Crystal record: WRuIr2O8 (P2/m)

This crystal was built from WRu3O8 (P2/m; itself made from RuO2 by substitution) by replacing 66.7% of the Ru by Ir in an ordered pattern.

PBE: plane-wave DFT (VASP), gave the structure
PET-OMat-S: machine-learned potential, relaxed for itself

Computing times, on virtual CPUs of a shared server
Method | k-points | One run
PBE (VASP) | 7×10×3 | 3.8 min on 2 CPUs
rSCAN (VASP) | 7×10×3 | 2.7 min on 6 CPUs
PET-OMat-S | n/a | under 1 s on 1 CPU
One run is the wall time to compute the 12-atom cell from scratch, at fixed geometry with those k-points, plus any analysis of its bands, orbitals and charges, which differs between methods.

The density of states is a broadened average over interpolated bands, and can be 20% or more from the value at the Fermi level itself.

Property | PBE | PET-OMat-S
Formation energy (eV/atom) | −1.147 | n/a
Volume per atom (Å³) | 11.08 | 11.17
Bulk modulus (GPa) | n/a | 255
Density of states within 0.4 eV of E_F (states/eV per atom) | 0.47 | n/a

It has no band gap in PBE, and the states at the Fermi level are mainly O p, Ir d and Ru d.

At 0 K, PET-OMat-S finds no imaginary vibration in a supercell of 48 atoms. Its PBE energy of mixing from WRu3O8 and WIr3O8 in the P2/m structure is −7 meV/atom.

data_WRuIr2O8
_symmetry_space_group_name_H-M 'P2/m'
_symmetry_Int_Tables_number 10
_cell_length_a 4.624
_cell_length_b 3.107
_cell_length_c 9.261
_cell_angle_alpha 90
_cell_angle_beta 90.83
_cell_angle_gamma 90
loop_
_atom_site_label
_atom_site_fract_x
_atom_site_fract_y
_atom_site_fract_z
O1 0.1934 0.5 0.3525
O2 0.3119 0 0.5947
O3 0.7902 0.5 0.1529
O4 0.2971 0 0.0981
Ru1 0.5 0.5 0.5
Ir1 0.005 0 0.7414
W1 0.5 0.5 0